Computed properties of Sb3S3O (P63/m)

This crystal was modelled from Bi3Se3O (P63/m) by replacing Bi by Sb, then replacing Se by S.

Structure relaxed by r2SCAN in the program VASP. Relaxed separately: PBEsol (VASP), the machine-learned potential MACE-MPA-0 and SG4 (VASP).

Computing times, on virtual CPUs of a shared Intel Xeon server
Method | k-points | One run
r2SCAN (VASP) | 5×5×6 | 5.4 min on 2 CPUs
PBEsol (VASP) | 5×5×6 | 4.1 min on 1 CPU
SG4 (VASP) | 5×5×6 | 3 min on 2 CPUs
MS2 (VASP) | 5×5×6 | 7.9 min on 2 CPUs
MACE-MPA-0 | n/a | under 1 s on 1 CPU
One run is the wall time to compute the 14-atom cell from scratch, at fixed geometry with those k-points, plus any analysis of its bands, orbitals and charges, which differs between methods.

A machine-learned potential finds that this structure, once disturbed, distorts and gains at least 42 meV per atom. The formation energy's elemental references include the S8 molecule. SG4 is a GGA for solids, built on the semiclassical atom's expansion to fourth order. The density of states is a broadened average over interpolated bands, and can be 20% or more from the value at the Fermi level itself.

Property | Method and value
Formation energy (eV/atom) | r2SCAN gives −0.414, PBEsol gives −0.439, MACE-MPA-0 gives −0.505
Volume per atom (Å³) | r2SCAN gives 24.39, PBEsol gives 23.36, MACE-MPA-0 gives 25.43, SG4 gives 23.09
Density of states within 0.4 eV of E_F (states/eV per atom) | r2SCAN gives 0.25, PBEsol gives 0.28, SG4 gives 0.27

It has no band gap in r2SCAN, and the states at the Fermi level are mainly Sb p. With 6×6×8 k-points in place of 5×5×6, r2SCAN gives a density of states within 0.4 eV of E_F of 0.21 states/eV per atom.

At 0 K, MACE-MPA-0 finds it unstable, with imaginary vibration at the zone centre (down to 94i cm⁻¹).

data_Sb3S3O
_symmetry_space_group_name_H-M 'P63/m'
_symmetry_Int_Tables_number 176
_cell_length_a 8.271
_cell_length_b 8.271
_cell_length_c 5.763
_cell_angle_alpha 90
_cell_angle_beta 90
_cell_angle_gamma 120
loop_
_atom_site_label
_atom_site_fract_x
_atom_site_fract_y
_atom_site_fract_z
O1 0.3333 0.6667 0.25
S1 0.3914 0.3284 0.25
Sb1 0.0877 0.4034 0.25